Relaxed structures: InAlAsSb

Films of InAlAsSb with (11-20) faces were cut to different thicknesses. Each has the bulk's composition, and bare surfaces. Indices refer to the conventional cell of the ordered crystal (P3m1). The in-plane lattice was held at the bulk's, and all atoms relaxed.

The (11-20) surface of InAlAsSb (P3m1), 6.5 Å film, relaxed in PBEsol (VASP):
12
Lattice="7.0904 0 0 0 7.4882 0 0 0 17.321" pbc="T T F"
Sb 6.29 3.939 6.22
As 2.512 1.099 6.299
In 3.648 3.358 6.917
Al 0.257 1.649 6.983
In 3.255 0.1 8.661
Al 7.052 4.828 8.661
As 2.465 4.999 8.661
Sb 6.15 7.424 8.661
Al 0.257 1.649 10.338
In 3.648 3.358 10.404
As 2.512 1.099 11.022
Sb 6.29 3.939 11.102

The (11-20) surface of InAlAsSb (P3m1), 8.6 Å film, relaxed in PBEsol (VASP):
16
Lattice="7.0904 0 0 0 7.4882 0 0 0 19.4816" pbc="T T F"
Sb 6.296 3.882 6.168
As 2.526 1.152 6.333
Al 0.299 1.682 7.104
In 3.706 3.355 7.053
Al 7.088 4.896 8.516
In 3.337 0.044 8.584
As 2.478 5.009 8.673
Sb 6.191 7.437 8.722
As 2.478 1.265 10.808
Sb 6.191 3.693 10.759
In 3.337 3.788 10.897
Al 7.088 1.152 10.966
Al 0.299 5.426 12.377
In 3.706 7.099 12.429
As 2.526 4.896 13.148
Sb 6.296 0.138 13.314

The (11-20) surface of InAlAsSb (P3m1), 10.8 Å film, relaxed in PBEsol (VASP):
20
Lattice="7.0904 0 0 0 7.4882 0 0 0 21.6421" pbc="T T F"
Sb 6.319 3.909 6.211
As 2.559 1.137 6.338
In 3.726 3.343 7.047
Al 0.325 1.684 7.065
In 3.357 0.051 8.611
Al 0.015 4.901 8.571
Sb 6.201 7.432 8.645
As 2.494 5.018 8.655
Al 0.016 1.212 10.821
As 2.494 1.242 10.821
Sb 6.21 3.738 10.821
In 3.366 3.757 10.821
In 3.357 0.051 13.031
As 2.494 5.018 12.987
Sb 6.201 7.432 12.997
Al 0.015 4.901 13.071
Al 0.325 1.684 14.577
In 3.726 3.343 14.595
As 2.559 1.137 15.304
Sb 6.319 3.909 15.431

The (11-20) surface of InAlAsSb (P3m1), 13.0 Å film, relaxed in PBEsol (VASP):
24
Lattice="7.0904 0 0 0 7.4882 0 0 0 23.8026" pbc="T T F"
Sb 6.326 3.9 6.18
As 2.565 1.148 6.346
Al 0.329 1.688 7.078
In 3.737 3.355 7.053
Al 0.035 4.912 8.525
In 3.374 0.037 8.6
As 2.511 5.012 8.679
Sb 6.218 7.438 8.677
As 2.505 1.249 10.801
Sb 6.223 3.733 10.758
Al 0.032 1.219 10.859
In 3.391 3.751 10.856
In 3.391 0.007 12.946
Al 0.032 4.963 12.944
As 2.505 4.993 13.001
Sb 6.223 7.477 13.044
As 2.511 1.267 15.123
Sb 6.218 3.694 15.125
In 3.374 3.781 15.203
Al 0.035 1.168 15.278
Al 0.329 5.432 16.724
In 3.737 7.099 16.75
As 2.565 4.892 17.456
Sb 6.326 0.156 17.623
